Relaxed structures: Pd3Pb2Te2

In Pd3Pb2Te2, one Pd atom in 12 (9-fold site) was replaced by Mo or Pt. All runs used one cell of 28 atoms, in which the atoms and the lattice relaxed.

Mo substituting for Pd (9-fold site) in Pd3Pb2Te2 (Pmmn), 1 in 12, relaxed in r2SCAN:
{"group": "Fmm2", "cell": {"a": 11.747, "b": 17.51, "c": 13.382}, "sites": [["Mo", "4a", 0, 0, 0.897], ["Pb", "4a", 0, 0, 0.1164], ["Pb", "4a", 0, 0, 0.6274], ["Pb", "8b", 0.25, 0.25, 0.3814], ["Pb", "8c", 0, 0.2477, 0.5966], ["Pb", "8d", 0.2495, 0, 0.9029], ["Pd", "4a", 0, 0, 0.4017], ["Pd", "8b", 0.25, 0.25, 0.0941], ["Pd", "16e", 0.1248, 0.1258, 0.997], ["Pd", "16e", 0.1248, 0.1214, 0.5041], ["Te", "8c", 0, 0.1429, 0.8342], ["Te", "8c", 0, 0.1452, 0.3449], ["Te", "16e", 0.2442, 0.1078, 0.1612]]}

Mo substituting for Pd (9-fold site) in Pd3Pb2Te2 (Pmmn), 1 in 12, relaxed in PBEsol:
{"group": "Fmm2", "cell": {"a": 11.642, "b": 17.228, "c": 12.837}, "sites": [["Mo", "4a", 0, 0, 0.8908], ["Pb", "4a", 0, 0, 0.124], ["Pb", "4a", 0, 0, 0.6347], ["Pb", "8b", 0.25, 0.25, 0.3753], ["Pb", "8c", 0, 0.2484, 0.5982], ["Pb", "8d", 0.2488, 0, 0.9001], ["Pd", "4a", 0, 0, 0.395], ["Pd", "8b", 0.25, 0.25, 0.0988], ["Pd", "16e", 0.1243, 0.1248, 0.9989], ["Pd", "16e", 0.1244, 0.1215, 0.503], ["Te", "8c", 0, 0.1464, 0.337], ["Te", "8c", 0, 0.1465, 0.8303], ["Te", "16e", 0.2466, 0.1056, 0.1672]]}

Pt substituting for Pd (9-fold site) in Pd3Pb2Te2 (Pmmn), 1 in 12, relaxed in r2SCAN:
{"group": "Fmm2", "cell": {"a": 12.014, "b": 17.3, "c": 13.247}, "sites": [["Pb", "4a", 0, 0, 0.1243], ["Pb", "4a", 0, 0, 0.6196], ["Pb", "8b", 0.25, 0.25, 0.3777], ["Pb", "8c", 0, 0.2492, 0.5972], ["Pb", "8d", 0.2489, 0, 0.9016], ["Pd", "4a", 0, 0, 0.4016], ["Pd", "8b", 0.25, 0.25, 0.0963], ["Pd", "16e", 0.1249, 0.1259, 0.0006], ["Pd", "16e", 0.1253, 0.1245, 0.4998], ["Pt", "4a", 0, 0, 0.906], ["Te", "8c", 0, 0.1424, 0.8399], ["Te", "8c", 0, 0.1452, 0.3401], ["Te", "16e", 0.25, 0.1059, 0.6603]]}

Pt substituting for Pd (9-fold site) in Pd3Pb2Te2 (Pmmn), 1 in 12, relaxed in PBEsol:
{"group": "Fmm2", "cell": {"a": 11.843, "b": 17.057, "c": 12.814}, "sites": [["Pb", "4a", 0, 0, 0.1289], ["Pb", "4a", 0, 0, 0.6261], ["Pb", "8b", 0.25, 0.25, 0.3724], ["Pb", "8c", 0, 0.2495, 0.5993], ["Pb", "8d", 0.2496, 0, 0.8998], ["Pd", "4a", 0, 0, 0.3973], ["Pd", "8b", 0.25, 0.25, 0.1017], ["Pd", "16e", 0.1249, 0.1256, 0.0004], ["Pd", "16e", 0.1252, 0.1248, 0.4998], ["Pt", "4a", 0, 0, 0.9002], ["Te", "8c", 0, 0.1452, 0.8346], ["Te", "8c", 0, 0.1467, 0.3347], ["Te", "16e", 0.2499, 0.1038, 0.6654]]}
